Relaxed structures: Rh2CuAl8

Films of Rh2CuAl8 with (010) faces were cut to different thicknesses. Each has the bulk's composition, and bare surfaces. Indices refer to the conventional cell of the ordered crystal (C2/m). The in-plane lattice was held at the bulk's, and all atoms relaxed.

Rh2CuAl8 (C2/m), relaxed in PBEsol (our DFT code):
{"group": "C2/m", "cell": {"a": 6.945, "b": 13.596, "c": 4.699, "beta": 132.29}, "sites": [["Al", "4h", 0, 0.1027, 0.5], ["Al", "4i", 0.0715, 0.5, 0.3211], ["Al", "8j", 0.2465, 0.3214, 0.7531], ["Cu", "2a", 0, 0, 0], ["Rh", "4g", 0, 0.3393, 0]]}

Rh2CuAl8 (C2/m), relaxed in r2SCAN+SOC (our DFT code):
{"group": "C2/m", "cell": {"a": 6.942, "b": 13.566, "c": 4.696, "beta": 132.01}, "sites": [["Al", "4h", 0, 0.1033, 0.5], ["Al", "4i", 0.0754, 0.5, 0.3241], ["Al", "8j", 0.2464, 0.3223, 0.7531], ["Cu", "2a", 0, 0, 0], ["Rh", "4g", 0, 0.339, 0]]}

Rh2CuAl8 (C2/m), relaxed in AM05 (SIESTA):
{"group": "C2/m", "cell": {"a": 6.939, "b": 13.554, "c": 4.706, "beta": 132.14}, "sites": [["Al", "4h", 0, 0.1034, 0.5], ["Al", "4i", 0.0711, 0.5, 0.3208], ["Al", "8j", 0.2465, 0.3226, 0.7529], ["Cu", "2a", 0, 0, 0], ["Rh", "4g", 0, 0.3388, 0]]}

The (010) surface of Rh2CuAl8 (C2/m), 6.8 Å film, relaxed in r2SCAN (our DFT code):
11
Lattice="5.1578 -0.0111 0 -0.0337 4.6957 0 0 0 17.8566" pbc="T T F"
Al 1.244 2.293 6.636
Al 3.88 2.392 6.636
Rh 0 0 6.823
Al 2.579 -0.006 7.35
Al 4.717 1.142 8.928
Cu 2.562 2.342 8.928
Al 0.407 3.543 8.928
Al 2.579 -0.006 10.507
Rh 0 0 11.033
Al 1.244 2.293 11.22
Al 3.88 2.392 11.22

The (010) surface of Rh2CuAl8 (C2/m), 6.8 Å film, relaxed in PBEsol (our DFT code):
11
Lattice="5.1376 0.0001 0 -0.0234 4.6992 0 0 0 17.8566" pbc="T T F"
Al 1.246 2.295 6.618
Al 3.869 2.404 6.618
Rh 0 0 6.822
Al 2.569 0 7.371
Al 4.722 1.159 8.928
Cu 2.557 2.35 8.928
Al 0.392 3.54 8.928
Al 2.569 0 10.486
Rh 0 0 11.035
Al 1.246 2.295 11.239
Al 3.869 2.404 11.239

The (010) surface of Rh2CuAl8 (C2/m), 6.8 Å film, relaxed in r2SCAN+SOC (our DFT code):
11
Lattice="5.1582 -0.0115 0 -0.0341 4.6956 0 0 0 17.8566" pbc="T T F"
Al 1.244 2.293 6.636
Al 3.88 2.391 6.636
Rh 0 0 6.822
Al 2.579 -0.006 7.352
Al 4.717 1.142 8.928
Cu 2.562 2.342 8.928
Al 0.408 3.542 8.928
Al 2.579 -0.006 10.505
Rh 0 0 11.035
Al 1.244 2.293 11.221
Al 3.88 2.391 11.221

The (010) surface of Rh2CuAl8 (C2/m), 6.8 Å film, relaxed in AM05 (SIESTA):
11
Lattice="5.1456 -0.0121 0 -0.0345 4.7057 0 0 0 17.8566" pbc="T T F"
Al 1.247 2.303 6.616
Al 3.864 2.391 6.616
Rh 0 0 6.804
Al 2.573 -0.006 7.416
Al 4.744 1.153 8.928
Cu 2.556 2.347 8.928
Al 0.367 3.54 8.928
Al 2.573 -0.006 10.44
Rh 0 0 11.052
Al 1.247 2.303 11.241
Al 3.864 2.391 11.241

The (010) surface of Rh2CuAl8 (C2/m), 13.6 Å film, relaxed in r2SCAN (our DFT code):
22
Lattice="5.1578 -0.0111 0 -0.0337 4.6957 0 0 0 24.6546" pbc="T T F"
Al 1.249 2.287 6.697
Al 3.875 2.398 6.697
Rh 0 0 6.771
Al 2.579 -0.006 7.352
Al 4.739 1.143 8.912
Al 0.385 3.542 8.912
Cu 2.562 2.342 9.067
Al 2.579 -0.006 10.279
Rh 0 0 11.076
Al 1.26 2.316 11.382
Al 3.864 2.369 11.382
Al 1.302 0.027 13.272
Al 3.823 4.658 13.272
Rh 2.562 2.342 13.578
Al -0.017 2.348 14.375
Cu 0 0 15.587
Al 2.981 1.188 15.742
Al 2.143 3.496 15.742
Al -0.017 2.348 17.303
Rh 2.562 2.342 17.884
Al 1.313 0.055 17.958
Al 3.811 4.629 17.958

The (010) surface of Rh2CuAl8 (C2/m), 13.6 Å film, relaxed in PBEsol (our DFT code):
22
Lattice="5.1376 0.0001 0 -0.0234 4.6992 0 0 0 24.6546" pbc="T T F"
Al 1.252 2.293 6.673
Al 3.862 2.407 6.673
Rh 0 0 6.769
Al 2.569 0 7.357
Al 4.742 1.16 8.909
Al 0.372 3.539 8.909
Cu 2.557 2.35 9.068
Al 2.569 0 10.27
Rh 0 0 11.075
Al 1.26 2.319 11.39
Al 3.854 2.38 11.39
Al 1.297 0.031 13.264
Al 3.817 4.668 13.264
Rh 2.557 2.35 13.579
Al -0.012 2.35 14.384
Cu 0 0 15.586
Al 2.952 1.19 15.745
Al 2.162 3.509 15.745
Al -0.012 2.35 17.298
Rh 2.557 2.35 17.886
Al 1.305 0.057 17.981
Al 3.809 4.642 17.981

The (010) surface of Rh2CuAl8 (C2/m), 13.6 Å film, relaxed in r2SCAN+SOC (our DFT code):
22
Lattice="5.1582 -0.0115 0 -0.0341 4.6956 0 0 0 24.6546" pbc="T T F"
Al 1.249 2.287 6.696
Al 3.875 2.397 6.696
Rh 0 0 6.771
Al 2.579 -0.006 7.351
Al 4.739 1.143 8.912
Al 0.385 3.542 8.912
Cu 2.562 2.342 9.068
Al 2.579 -0.006 10.281
Rh 0 0 11.077
Al 1.26 2.316 11.383
Al 3.864 2.368 11.383
Al 1.302 0.026 13.272
Al 3.822 4.658 13.272
Rh 2.562 2.342 13.578
Al -0.017 2.348 14.374
Cu 0 0 15.587
Al 2.982 1.188 15.742
Al 2.143 3.496 15.742
Al -0.017 2.348 17.303
Rh 2.562 2.342 17.884
Al 1.313 0.055 17.958
Al 3.811 4.629 17.958

The (010) surface of Rh2CuAl8 (C2/m), 13.6 Å film, relaxed in AM05 (SIESTA):
22
Lattice="5.1456 -0.0121 0 -0.0345 4.7057 0 0 0 24.6546" pbc="T T F"
Al 1.253 2.298 6.68
Al 3.859 2.396 6.68
Rh 0 0 6.755
Al 2.573 -0.006 7.399
Al 4.757 1.152 8.912
Al 0.354 3.542 8.912
Cu 2.556 2.347 9.064
Al 2.573 -0.006 10.291
Rh 0 0 11.081
Al 1.256 2.322 11.381
Al 3.855 2.371 11.381
Al 1.299 0.024 13.273
Al 3.812 4.669 13.273
Rh 2.556 2.347 13.574
Al -0.017 2.353 14.363
Cu 0 0 15.59
Al 2.944 1.183 15.743
Al 2.167 3.51 15.743
Al -0.017 2.353 17.256
Rh 2.556 2.347 17.899
Al 1.303 0.049 17.975
Al 3.808 4.645 17.975

The (010) surface of Rh2CuAl8 (C2/m), 20.4 Å film, relaxed in r2SCAN (our DFT code):
33
Lattice="5.1578 -0.0111 0 -0.0337 4.6957 0 0 0 31.4525" pbc="T T F"
Al 1.251 2.289 6.696
Al 3.873 2.396 6.696
Rh 0 0 6.792
Al 2.579 -0.006 7.351
Al 4.736 1.145 8.925
Al 0.388 3.54 8.925
Cu 2.562 2.342 9.063
Al 2.579 -0.006 10.296
Rh 0 0 11.09
Al 1.259 2.315 11.368
Al 3.865 2.37 11.368
Al 1.308 0.026 13.299
Al 3.816 4.659 13.299
Rh 2.562 2.342 13.541
Al -0.017 2.348 14.331
Cu 0 0 15.726
Al 2.963 1.176 15.726
Al 2.161 3.508 15.726
Al -0.017 2.348 17.121
Rh 2.562 2.342 17.911
Al 1.308 0.026 18.154
Al 3.816 4.659 18.154
Al 1.259 2.315 20.085
Al 3.865 2.37 20.085
Rh 0 0 20.362
Al 2.579 -0.006 21.157
Cu 2.562 2.342 22.39
Al 4.736 1.145 22.528
Al 0.388 3.54 22.528
Al 2.579 -0.006 24.101
Rh 0 0 24.661
Al 1.251 2.289 24.757
Al 3.873 2.396 24.757

The (010) surface of Rh2CuAl8 (C2/m), 20.4 Å film, relaxed in PBEsol (our DFT code):
33
Lattice="5.1376 0.0001 0 -0.0234 4.6992 0 0 0 31.4525" pbc="T T F"
Al 1.253 2.294 6.662
Al 3.861 2.406 6.662
Rh 0 0 6.778
Al 2.569 0 7.346
Al 4.738 1.161 8.911
Al 0.376 3.538 8.911
Cu 2.557 2.35 9.055
Al 2.569 0 10.276
Rh 0 0 11.08
Al 1.259 2.319 11.369
Al 3.856 2.381 11.369
Al 1.303 0.029 13.28
Al 3.811 4.671 13.28
Rh 2.557 2.35 13.539
Al -0.012 2.35 14.337
Cu 0 0 15.726
Al 2.931 1.178 15.726
Al 2.183 3.521 15.726
Al -0.012 2.35 17.115
Rh 2.557 2.35 17.914
Al 1.303 0.029 18.173
Al 3.811 4.671 18.173
Al 1.259 2.319 20.084
Al 3.856 2.381 20.084
Rh 0 0 20.373
Al 2.569 0 21.176
Cu 2.557 2.35 22.398
Al 4.738 1.161 22.541
Al 0.376 3.538 22.541
Al 2.569 0 24.107
Rh 0 0 24.674
Al 1.253 2.294 24.79
Al 3.861 2.406 24.79

The (010) surface of Rh2CuAl8 (C2/m), 20.4 Å film, relaxed in r2SCAN+SOC (our DFT code):
33
Lattice="5.1582 -0.0115 0 -0.0341 4.6956 0 0 0 31.4525" pbc="T T F"
Al 1.251 2.289 6.697
Al 3.873 2.395 6.697
Rh 0 0 6.792
Al 2.579 -0.006 7.352
Al 4.736 1.144 8.926
Al 0.389 3.54 8.926
Cu 2.562 2.342 9.063
Al 2.579 -0.006 10.297
Rh 0 0 11.091
Al 1.259 2.315 11.368
Al 3.865 2.369 11.368
Al 1.308 0.026 13.299
Al 3.816 4.658 13.299
Rh 2.562 2.342 13.541
Al -0.017 2.348 14.331
Cu 0 0 15.726
Al 2.963 1.176 15.726
Al 2.161 3.508 15.726
Al -0.017 2.348 17.122
Rh 2.562 2.342 17.911
Al 1.308 0.026 18.154
Al 3.816 4.658 18.154
Al 1.259 2.315 20.085
Al 3.865 2.369 20.085
Rh 0 0 20.361
Al 2.579 -0.006 21.156
Cu 2.562 2.342 22.389
Al 4.736 1.144 22.527
Al 0.389 3.54 22.527
Al 2.579 -0.006 24.1
Rh 0 0 24.661
Al 1.251 2.289 24.755
Al 3.873 2.395 24.755

The (010) surface of Rh2CuAl8 (C2/m), 20.4 Å film, relaxed in AM05 (SIESTA):
33
Lattice="5.1456 -0.0121 0 -0.0345 4.7057 0 0 0 31.4525" pbc="T T F"
Al 1.254 2.3 6.682
Al 3.857 2.394 6.682
Rh 0 0 6.78
Al 2.573 -0.006 7.404
Al 4.753 1.153 8.928
Al 0.358 3.541 8.928
Cu 2.556 2.347 9.062
Al 2.573 -0.006 10.309
Rh 0 0 11.101
Al 1.255 2.322 11.37
Al 3.856 2.371 11.37
Al 1.305 0.024 13.305
Al 3.806 4.669 13.305
Rh 2.556 2.347 13.542
Al -0.017 2.353 14.331
Cu 0 0 15.726
Al 2.932 1.173 15.726
Al 2.179 3.521 15.726
Al -0.017 2.353 17.122
Rh 2.556 2.347 17.911
Al 1.305 0.024 18.148
Al 3.806 4.669 18.148
Al 1.255 2.322 20.083
Al 3.856 2.371 20.083
Rh 0 0 20.352
Al 2.573 -0.006 21.143
Cu 2.556 2.347 22.39
Al 4.753 1.153 22.524
Al 0.358 3.541 22.524
Al 2.573 -0.006 24.049
Rh 0 0 24.673
Al 1.254 2.3 24.771
Al 3.857 2.394 24.771
